Relaxed structures: FeRh2Se4

In FeRh2Se4, every Se atom was replaced by S or Te. Each began in the structure of FeRh2Se4, and the atoms and the lattice relaxed within its symmetry.

FeRh2Se4 (P-1), spin-polarized, relaxed in PBEsol:
{"group": "P-1", "cell": {"a": 3.638, "b": 6.222, "c": 6.339, "alpha": 118.5, "beta": 90.15, "gamma": 106.78}, "sites": [["Fe", "1a", 0, 0, 0], ["Rh", "2i", 0.2663, 0.5307, 0.2837], ["Se", "2i", 0.1122, 0.2263, 0.4413], ["Se", "2i", 0.3716, 0.7444, 0.0273]]}

FeRh2Te4 (P-1), spin-polarized, relaxed in r2SCAN:
{"group": "P-1", "cell": {"a": 4.042, "b": 6.852, "c": 6.898, "alpha": 107.6, "beta": 107.01, "gamma": 106.91}, "sites": [["Fe", "1a", 0, 0, 0], ["Rh", "2i", 0.009, 0.7603, 0.2578], ["Te", "2i", 0.329, 0.699, 0.9572], ["Te", "2i", 0.3379, 0.2066, 0.469]]}

FeRh2Te4 (P-1), spin-polarized, relaxed in HSE06:
{"group": "P-1", "cell": {"a": 4.04, "b": 6.942, "c": 6.955, "alpha": 108.53, "beta": 106.88, "gamma": 106.78}, "sites": [["Fe", "1a", 0, 0, 0], ["Rh", "2i", 0.0042, 0.7605, 0.2524], ["Te", "2i", 0.3228, 0.6932, 0.9553], ["Te", "2i", 0.3425, 0.2027, 0.478]]}

FeRh2Te4 (P-1), spin-polarized, relaxed in HISS:
{"group": "P-1", "cell": {"a": 3.971, "b": 6.918, "c": 6.964, "alpha": 119.44, "beta": 90.14, "gamma": 106.56}, "sites": [["Fe", "1a", 0, 0, 0], ["Rh", "2i", 0.2539, 0.5076, 0.2592], ["Te", "2i", 0.1329, 0.2679, 0.4668], ["Te", "2i", 0.365, 0.7292, 0.0313]]}

FeRh2S4 (P-1), held on the lattice of FeRh2Se4, spin-polarized, relaxed in PBEsol:
{"group": "P-1", "cell": {"a": 3.638, "b": 6.221, "c": 6.339, "alpha": 118.5, "beta": 90.15, "gamma": 106.77}, "sites": [["Fe", "1a", 0, 0, 0], ["Rh", "2i", 0.2613, 0.5222, 0.2713], ["S", "2i", 0.1328, 0.2658, 0.4563], ["S", "2i", 0.361, 0.725, 0.0165]]}

FeRh2S4 (P-1), held on the lattice of FeRh2Se4, spin-polarized, relaxed in r2SCAN:
{"group": "P-1", "cell": {"a": 3.726, "b": 6.473, "c": 6.647, "alpha": 61.48, "beta": 73.83, "gamma": 89.97}, "sites": [["Fe", "1a", 0, 0, 0], ["Rh", "2i", 0.2571, 0.246, 0.4858], ["S", "2i", 0.144, 0.8258, 0.7133], ["S", "2i", 0.3567, 0.7004, 0.2849]]}

FeRh2S4 (P-1), held on the lattice of FeRh2Se4, spin-polarized, relaxed in HSE06 (doubtful: a control may not isolate what it is meant to, or may not be quite as described):
{"group": "P-1", "cell": {"a": 3.551, "b": 6.509, "c": 6.592, "alpha": 115.62, "beta": 90.13, "gamma": 105.66}, "sites": [["Fe", "1a", 0, 0, 0], ["Rh", "2i", 0.256, 0.5119, 0.2685], ["S", "2i", 0.1469, 0.2937, 0.4793], ["S", "2i", 0.3574, 0.7151, 0.0109]]}
